Relaxed structures: GaAl2P3

In GaAl2P3, every P atom was replaced by N, As or Sb. Each began in the structure of GaAl2P3, and the atoms and the lattice relaxed within its symmetry.

GaAl2P3 (P3m1), relaxed in PBE+D3 (CP2K):
{"group": "P3m1", "cell": {"a": 3.873, "c": 9.479}, "sites": [["Al", "1b", "1/3", "2/3", 0.3333], ["Al", "1c", "2/3", "1/3", 0.6663], ["Ga", "1a", 0, 0, 0.0002], ["P", "1a", 0, 0, 0.2509], ["P", "1b", "1/3", "2/3", 0.5835], ["P", "1c", "2/3", "1/3", 0.9159]]}

GaAl2As3 (P3m1), relaxed in PBE+D3 (CP2K):
{"group": "P3m1", "cell": {"a": 4.034, "c": 9.876}, "sites": [["Al", "1b", "1/3", "2/3", 0.3332], ["Al", "1c", "2/3", "1/3", 0.666], ["As", "1a", 0, 0, 0.2512], ["As", "1b", "1/3", "2/3", 0.5833], ["As", "1c", "2/3", "1/3", 0.9157], ["Ga", "1a", 0, 0, 0.0006]]}

GaAl2As3 (P3m1), held on the lattice of GaAl2P3, relaxed in PBE+D3 (CP2K):
{"group": "P3m1", "cell": {"a": 3.873, "c": 9.479}, "sites": [["Al", "1b", "1/3", "2/3", 0.3332], ["Al", "1c", "2/3", "1/3", 0.6661], ["As", "1a", 0, 0, 0.2511], ["As", "1b", "1/3", "2/3", 0.5835], ["As", "1c", "2/3", "1/3", 0.9157], ["Ga", "1a", 0, 0, 0.0004]]}
